Relaxed structures: SiGe

In strained SiGe, one Ge atom in 16 was replaced by N or As. All runs used one cell of 32 atoms, in which the atoms and the lattice normal to the strained plane relaxed.

SiGe (Imm2), under -1% of biaxial strain in the (001) plane ({100} on the underlying tetragonal axes), relaxed in PBEsol (GPAW):
{"group": "Imm2", "cell": {"a": 3.877, "b": 6.706, "c": 6.868}, "sites": [["Ge", "4d", 0, 0.1845, 0.1766], ["Si", "4d", 0, 0.1757, 0.8234]]}

SiGe (Imm2), under -1% of biaxial strain in the (001) plane ({100} on the underlying tetragonal axes), relaxed in PBE (CP2K):
{"group": "Imm2", "cell": {"a": 3.877, "b": 6.706, "c": 6.98}, "sites": [["Ge", "4d", 0, 0.1861, 0.1755], ["Si", "4d", 0, 0.1757, 0.8245]]}

N substituting for Ge in SiGe (Imm2), under -1% of biaxial strain in the (001) plane ({100} on the underlying tetragonal axes), 1 in 16, relaxed in PBEsol (GPAW):
32
Lattice="-6.6133 0 -6.4185 -6.798 0 6.5928 6.7056 7.755 -0.0871" pbc="T T T"
Ge -7.594 0.078 -5.162
Si -4.239 1.939 -4.479
Si -1.891 5.91 -4.182
Ge -5.774 1.939 -2.651
Ge 1.876 5.893 -2.403
Ge -4.83 5.739 -2.316
N -1.815 1.939 -1.926
Ge -2.392 5.679 -1.799
Ge -9.091 1.939 -1.544
Si 0.979 3.862 -1.543
Si -5.895 0.001 -1.288
Si -5.895 3.876 -1.288
Si -1.343 0.356 -1.18
Si -1.343 3.522 -1.18
Si -1.455 7.65 -0.707
Si -8.161 3.983 -0.62
Ge 1.481 3.866 0.809
Ge -11.93 0.011 0.983
Ge -5.259 0.098 1.048
Ge -5.259 3.779 1.048
Ge -0.981 3.799 1.256
Ge -7.692 0.042 1.768
Ge -7.692 3.835 1.768
Si 2.399 5.817 1.771
Si -3.985 1.939 1.888
Si -4.307 5.816 1.858
Si -1.983 5.723 2.324
Si -1.472 1.939 2.65
Si -8.756 1.939 2.867
Ge -4.806 1.939 4.125
Ge -2.485 5.953 4.707
Si -5.819 0.016 5.05

N substituting for Ge in SiGe (Imm2), under -1% of biaxial strain in the (001) plane ({100} on the underlying tetragonal axes), 1 in 16, relaxed in PBE (CP2K):
32
Lattice="-6.6083 0 -6.5673 -6.8031 0 6.7562 6.7057 7.755 -0.0944" pbc="T T T"
Ge -7.618 0.083 -5.305
Si -4.247 1.939 -4.558
Si -1.903 5.909 -4.298
Ge -5.767 1.939 -2.696
Ge 1.884 5.888 -2.438
Ge -4.821 5.745 -2.343
N -1.79 1.939 -2.019
Ge -2.352 5.682 -1.884
Ge -9.062 1.939 -1.609
Si 1.005 3.859 -1.518
Si -5.859 0.011 -1.29
Si -5.86 3.866 -1.29
Si -1.323 0.364 -1.223
Si -1.323 3.514 -1.223
Si -1.429 7.653 -0.755
Si -8.135 3.98 -0.66
Ge 1.48 3.871 0.855
Ge -11.932 0.007 1.044
Ge -5.26 0.095 1.083
Ge -5.26 3.783 1.083
Ge -1.01 3.795 1.263
Ge -7.733 0.044 1.758
Ge -7.733 3.834 1.758
Si 2.372 5.82 1.861
Si -4.033 1.939 1.997
Si -4.333 5.813 1.956
Si -2.001 5.724 2.364
Si -1.538 1.939 2.666
Si -8.767 1.939 2.93
Ge -4.812 1.939 4.266
Ge -2.449 5.951 4.778
Si -5.798 0.018 5.238

As substituting for Ge in SiGe (Imm2), under -1% of biaxial strain in the (001) plane ({100} on the underlying tetragonal axes), 1 in 16, relaxed in PBEsol (GPAW):
32
Lattice="-6.6963 0 -6.876 -6.7149 0 6.8939 6.7056 7.755 -0.0089" pbc="T T T"
Si -4.535 1.939 -4.674
Si -2.175 5.819 -4.655
Ge -4.669 1.939 -2.254
Ge -8.804 1.939 -2.204
As -2.144 1.939 -2.241
Ge -4.59 5.824 -2.232
Ge -2.12 5.822 -2.233
Ge 2.116 5.808 -2.241
Si -7.862 3.88 -1.188
Si -5.506 3.893 -1.191
Si -1.172 3.887 -1.205
Si 1.18 3.868 -1.221
Si 1.199 7.739 -1.2
Si -1.156 7.753 -1.197
Ge -5.459 0.006 1.232
Ge -1.242 0.007 1.219
Ge -7.93 3.885 1.242
Ge -5.459 3.872 1.232
Ge -1.242 3.871 1.219
Ge 1.227 3.886 1.201
Ge -5.478 7.747 1.21
Ge -1.225 7.747 1.233
Si -8.901 1.939 2.196
Si -4.52 1.939 2.246
Si -2.17 1.939 2.247
Si -4.532 5.819 2.234
Si -2.184 5.814 2.23
Si 2.174 5.813 2.225
Ge -4.581 1.939 4.667
Ge -2.129 5.81 4.652
Si -5.535 0.009 5.673
Si -1.181 7.745 5.68

As substituting for Ge in SiGe (Imm2), under -1% of biaxial strain in the (001) plane ({100} on the underlying tetragonal axes), 1 in 16, relaxed in PBE (CP2K):
32
Lattice="-6.6986 0 -6.9974 -6.7125 0 7.0111 6.7056 7.755 -0.0068" pbc="T T T"
Si -4.53 1.939 -4.749
Si -2.176 5.815 -4.725
Ge -8.797 1.939 -2.254
Ge -4.679 1.939 -2.304
As -2.132 1.939 -2.292
Ge -4.602 5.826 -2.281
Ge -2.109 5.818 -2.28
Ge 2.103 5.807 -2.287
Si -7.861 3.881 -1.21
Si -5.506 3.892 -1.209
Si -1.174 3.887 -1.208
Si 1.177 3.869 -1.229
Si 1.2 7.74 -1.216
Si 5.531 7.746 -1.215
Si -1.155 7.752 -1.217
Ge -5.448 0.006 1.24
Ge -1.251 0.005 1.24
Ge -7.942 3.887 1.243
Ge -5.448 3.872 1.24
Ge -1.251 3.873 1.24
Ge 1.242 3.886 1.217
Ge -5.464 7.747 1.224
Ge -1.237 7.745 1.236
Si -8.896 1.939 2.23
Si -4.522 1.939 2.293
Si -2.172 1.939 2.295
Si -4.531 5.817 2.28
Si -2.183 5.818 2.279
Si 2.175 5.815 2.273
Ge -4.596 1.939 4.739
Ge -2.116 5.814 4.724
Si -5.536 0.009 5.782
